Mn7Cr (I4/mmm)

This crystal was built from V7Cr (I4/mmm) by replacing V by Mn.

Method
Structure relaxed by r2SCAN in a DFT program. Relaxed separately: PBEsol and the machine-learned potential MACE-MPA-0.

Computing times, on virtual CPUs of a shared AMD EPYC server
Method | k-points | One run
r2SCAN | 10×10×10 | 3.3 min on 1 CPU
PBEsol | 10×10×10 | 1.9 min on 1 CPU
r2SCAN+rVV10 | 10×10×10 | 84 s on 2 CPUs
MACE-MPA-0 | n/a | under 1 s on 1 CPU
One run is the wall time to compute the 8-atom cell from scratch, at fixed geometry with those k-points, plus any analysis of its bands, orbitals and charges, which differs between methods.

A machine-learned potential finds that this structure, once disturbed, distorts and gains at least 19 meV per atom. r2SCAN tends to overstate a metal's moments. The formation energy's elemental references include antiferromagnetic fcc Mn. Bulk Mn7Cr was computed with parallel spins. At its relaxed geometry under PBEsol, one antiparallel start ends within 15 meV per magnetic atom, so the true order is left open. That test may not hold for r2SCAN, which finds much larger moments.

Structure
The crystal is tetragonal (I4/mmm). Its primitive cell in extended XYZ format, in Å:
8
Lattice="0 -4.18 0 -4.18 0 0 2.09 -2.09 -5.9066" pbc="T T T"
Mn 0 0 0
Mn -2.09 -2.09 -2.971
Mn 0 -4.18 -2.935
Mn -2.09 -4.18 -4.414
Mn 0 -2.09 -1.493
Mn 0 -2.09 -4.414
Mn -2.09 -4.18 -1.493
Cr -2.09 -2.09 0

Properties
Property | Method and value
Formation energy (eV/atom) | PBEsol gives 0.071, MACE-MPA-0 gives 0.008
Spin moment per atom (μB) | PBEsol gives 0.69
Volume per atom (Å³) | PBEsol gives 10.61, MACE-MPA-0 gives 11.23
Bulk modulus (GPa) | MACE-MPA-0 gives 87

The hybrid HSE06 in a DFT program has no result, as its electronic state failed the program's own checks. The hybrid HSE12s in a DFT program has no result, as its electronic state failed the program's own checks.

Stability
At 0 K, PBEsol finds a vibration that is very soft or unstable. In r2SCAN it is unstable against its elements.